Relaxed structures: Li2O

Biaxial strain was applied to Li2O in the (110) plane. Positive strain is tensile. The atoms and the rest of the lattice relaxed, so that the only stress is the imposed one.

Li2O (Fm-3m), relaxed in LDA (Quantum ESPRESSO):
{"group": "Fm-3m", "cell": {"a": 4.491}, "sites": [["Li", "8c", 0.25, 0.25, 0.25], ["O", "4a", 0, 0, 0]]}

Li2O (Fm-3m), relaxed in WC (SIESTA):
{"group": "Fm-3m", "cell": {"a": 4.622}, "sites": [["Li", "8c", 0.25, 0.25, 0.25], ["O", "4a", 0, 0, 0]]}

Li2O (Fm-3m), -1.5% biaxial strain in the (110) plane, relaxed in PBEsol (VASP):
{"group": "Immm", "cell": {"a": 3.194, "b": 3.265, "c": 4.517}, "sites": [["Li", "4j", 0, 0.5, 0.2495], ["O", "2a", 0, 0, 0]]}

Li2O (Fm-3m), -1.5% biaxial strain in the (110) plane, relaxed in LDA (Quantum ESPRESSO):
{"group": "Immm", "cell": {"a": 3.128, "b": 3.197, "c": 4.424}, "sites": [["Li", "4j", 0, 0.5, 0.2494], ["O", "2a", 0, 0, 0]]}

Li2O (Fm-3m), -1.5% biaxial strain in the (110) plane, relaxed in r2SCAN (VASP):
{"group": "Immm", "cell": {"a": 3.185, "b": 3.259, "c": 4.504}, "sites": [["Li", "4j", 0, 0.5, 0.2491], ["O", "2a", 0, 0, 0]]}

Li2O (Fm-3m), -1.5% biaxial strain in the (110) plane, relaxed in WC (SIESTA):
{"group": "Immm", "cell": {"a": 3.219, "b": 3.291, "c": 4.552}, "sites": [["Li", "4j", 0, 0.5, 0.2496], ["O", "2a", 0, 0, 0]]}

Li2O (Fm-3m), -3% biaxial strain in the (110) plane, relaxed in PBEsol (VASP):
{"group": "Immm", "cell": {"a": 3.145, "b": 3.289, "c": 4.448}, "sites": [["Li", "4j", 0, 0.5, 0.2487], ["O", "2a", 0, 0, 0]]}

Li2O (Fm-3m), -3% biaxial strain in the (110) plane, relaxed in LDA (Quantum ESPRESSO):
{"group": "Immm", "cell": {"a": 3.08, "b": 3.22, "c": 4.356}, "sites": [["Li", "4j", 0, 0.5, 0.2485], ["O", "2a", 0, 0, 0]]}

Li2O (Fm-3m), -3% biaxial strain in the (110) plane, relaxed in r2SCAN (VASP):
{"group": "Immm", "cell": {"a": 3.136, "b": 3.286, "c": 4.435}, "sites": [["Li", "4j", 0, 0.5, 0.2488], ["O", "2a", 0, 0, 0]]}

Li2O (Fm-3m), -3% biaxial strain in the (110) plane, relaxed in WC (SIESTA):
{"group": "Immm", "cell": {"a": 3.17, "b": 3.315, "c": 4.483}, "sites": [["Li", "4j", 0, 0.5, 0.2489], ["O", "2a", 0, 0, 0]]}

Li2O (Fm-3m), -4.5% biaxial strain in the (110) plane, relaxed in PBEsol (VASP):
{"group": "Immm", "cell": {"a": 3.097, "b": 3.314, "c": 4.379}, "sites": [["Li", "4j", 0, 0.5, 0.2476], ["O", "2a", 0, 0, 0]]}

Li2O (Fm-3m), -4.5% biaxial strain in the (110) plane, relaxed in LDA (Quantum ESPRESSO):
{"group": "Immm", "cell": {"a": 3.033, "b": 3.245, "c": 4.289}, "sites": [["Li", "4j", 0, 0.5, 0.2473], ["O", "2a", 0, 0, 0]]}

Li2O (Fm-3m), -4.5% biaxial strain in the (110) plane, relaxed in r2SCAN (VASP):
{"group": "Immm", "cell": {"a": 3.088, "b": 3.311, "c": 4.367}, "sites": [["Li", "4j", 0, 0.5, 0.2471], ["O", "2a", 0, 0, 0]]}

Li2O (Fm-3m), -4.5% biaxial strain in the (110) plane, relaxed in WC (SIESTA):
{"group": "Immm", "cell": {"a": 3.121, "b": 3.34, "c": 4.414}, "sites": [["Li", "4j", 0, 0.5, 0.2478], ["O", "2a", 0, 0, 0]]}

Li2O (Fm-3m), -4.5% biaxial strain in the (110) plane, other dimensions held, relaxed in PBEsol (VASP):
{"group": "Immm", "cell": {"a": 3.097, "b": 3.242, "c": 4.379}, "sites": [["Li", "4j", 0, 0.5, 0.2481], ["O", "2a", 0, 0, 0]]}

Li2O (Fm-3m), -4.5% biaxial strain in the (110) plane, other dimensions held, relaxed in LDA (Quantum ESPRESSO):
{"group": "Immm", "cell": {"a": 3.033, "b": 3.176, "c": 4.289}, "sites": [["Li", "4j", 0, 0.5, 0.2479], ["O", "2a", 0, 0, 0]]}

Li2O (Fm-3m), -4.5% biaxial strain in the (110) plane, other dimensions held, relaxed in r2SCAN (VASP):
{"group": "Immm", "cell": {"a": 3.088, "b": 3.233, "c": 4.367}, "sites": [["Li", "4j", 0, 0.5, 0.2476], ["O", "2a", 0, 0, 0]]}

Li2O (Fm-3m), -4.5% biaxial strain in the (110) plane, other dimensions held, relaxed in WC (SIESTA):
{"group": "Immm", "cell": {"a": 3.121, "b": 3.268, "c": 4.414}, "sites": [["Li", "4j", 0, 0.5, 0.2482], ["O", "2a", 0, 0, 0]]}
